Relaxed structures: Ba2CaMg3

The amount of Zr in Ba2CaMg3 was varied, by putting it in place of one Ca atom in cells of 54 and 24 atoms. In each cell the atoms and the lattice relaxed.

Ba2CaMg3 (P4/mmm), relaxed in HSE06 (our DFT code):
{"group": "P4/mmm", "cell": {"a": 4.24, "c": 12.853}, "sites": [["Ba", "2g", 0, 0, 0.3231], ["Ca", "1a", 0, 0, 0], ["Mg", "1d", 0.5, 0.5, 0.5], ["Mg", "2h", 0.5, 0.5, 0.1397]]}

Zr substituting for Ca in Ba2CaMg3 (P4/mmm), 11.1% Zr, relaxed in r2SCAN (our DFT code):
{"group": "P4/mmm", "cell": {"a": 12.554, "c": 12.894}, "sites": [["Ba", "2g", 0, 0, 0.3367], ["Ba", "8r", 0.3329, 0.3329, 0.3129], ["Ba", "8s", 0, 0.3335, 0.323], ["Ca", "4j", 0.3239, 0.3239, 0], ["Ca", "4l", 0, 0.3239, 0], ["Mg", "1d", 0.5, 0.5, 0.5], ["Mg", "2h", 0.5, 0.5, 0.1271], ["Mg", "4k", 0.1756, 0.1756, 0.5], ["Mg", "4o", 0.1736, 0.5, 0.5], ["Mg", "8r", 0.1469, 0.1469, 0.1347], ["Mg", "8t", 0.1599, 0.5, 0.132], ["Zr", "1a", 0, 0, 0]]}

Zr substituting for Ca in Ba2CaMg3 (P4/mmm), 11.1% Zr, relaxed in PBEsol (our DFT code):
{"group": "P4/mmm", "cell": {"a": 12.328, "c": 12.626}, "sites": [["Ba", "2g", 0, 0, 0.3354], ["Ba", "8r", 0.333, 0.333, 0.3143], ["Ba", "8s", 0, 0.3334, 0.3231], ["Ca", "4j", 0.325, 0.325, 0], ["Ca", "4l", 0, 0.3253, 0], ["Mg", "1d", 0.5, 0.5, 0.5], ["Mg", "2h", 0.5, 0.5, 0.1315], ["Mg", "4k", 0.1743, 0.1743, 0.5], ["Mg", "4o", 0.1724, 0.5, 0.5], ["Mg", "8r", 0.1487, 0.1487, 0.1374], ["Mg", "8t", 0.161, 0.5, 0.1362], ["Zr", "1a", 0, 0, 0]]}

Zr substituting for Ca in Ba2CaMg3 (P4/mmm), 11.1% Zr, relaxed in HSE06 (our DFT code):
{"group": "P4/mmm", "cell": {"a": 12.637, "c": 12.842}, "sites": [["Ba", "2g", 0, 0, 0.3359], ["Ba", "8r", 0.3328, 0.3328, 0.3156], ["Ba", "8s", 0, 0.3332, 0.3236], ["Ca", "4j", 0.3231, 0.3231, 0], ["Ca", "4l", 0, 0.3237, 0], ["Mg", "1d", 0.5, 0.5, 0.5], ["Mg", "2h", 0.5, 0.5, 0.1291], ["Mg", "4k", 0.1735, 0.1735, 0.5], ["Mg", "4o", 0.1708, 0.5, 0.5], ["Mg", "8r", 0.1456, 0.1456, 0.1357], ["Mg", "8t", 0.1605, 0.5, 0.1339], ["Zr", "1a", 0, 0, 0]]}

Zr substituting for Ca in Ba2CaMg3 (P4/mmm), 25% Zr, relaxed in r2SCAN (our DFT code):
{"group": "I4/mmm", "cell": {"a": 8.249, "c": 26.063}, "sites": [["Ba", "4e", 0, 0, 0.1627], ["Ba", "4e", 0, 0, 0.345], ["Ba", "8g", 0, 0.5, 0.1586], ["Ca", "2b", 0, 0, 0.5], ["Ca", "4c", 0, 0.5, 0], ["Mg", "8f", 0.25, 0.25, 0.25], ["Mg", "16m", 0.2276, 0.2276, 0.0648], ["Zr", "2a", 0, 0, 0]]}

Zr substituting for Ca in Ba2CaMg3 (P4/mmm), 25% Zr, relaxed in PBEsol (our DFT code):
{"group": "I4/mmm", "cell": {"a": 8.082, "c": 25.577}, "sites": [["Ba", "4e", 0, 0, 0.1627], ["Ba", "4e", 0, 0, 0.3447], ["Ba", "8g", 0, 0.5, 0.1588], ["Ca", "2b", 0, 0, 0.5], ["Ca", "4c", 0, 0.5, 0], ["Mg", "8f", 0.25, 0.25, 0.25], ["Mg", "16m", 0.2295, 0.2295, 0.0666], ["Zr", "2a", 0, 0, 0]]}

Zr substituting for Ca in Ba2CaMg3 (P4/mmm), 25% Zr, relaxed in HSE06 (our DFT code):
{"group": "I4/mmm", "cell": {"a": 8.293, "c": 25.969}, "sites": [["Ba", "4e", 0, 0, 0.1631], ["Ba", "4e", 0, 0, 0.3447], ["Ba", "8g", 0, 0.5, 0.1589], ["Ca", "2b", 0, 0, 0.5], ["Ca", "4c", 0, 0.5, 0], ["Mg", "8f", 0.25, 0.25, 0.25], ["Mg", "16m", 0.2264, 0.2264, 0.0654], ["Zr", "2a", 0, 0, 0]]}

Zr substituting for Ca in Ba2CaMg3 (P4/mmm), 25% Zr, relaxed in optB88-vdW (CP2K):
{"group": "I4/mmm", "cell": {"a": 8.291, "c": 25.784}, "sites": [["Ba", "4e", 0, 0, 0.1612], ["Ba", "4e", 0, 0, 0.3449], ["Ba", "8g", 0, 0.5, 0.1585], ["Ca", "2b", 0, 0, 0.5], ["Ca", "4c", 0, 0.5, 0], ["Mg", "8f", 0.25, 0.25, 0.25], ["Mg", "16m", 0.2325, 0.2325, 0.0648], ["Zr", "2a", 0, 0, 0]]}
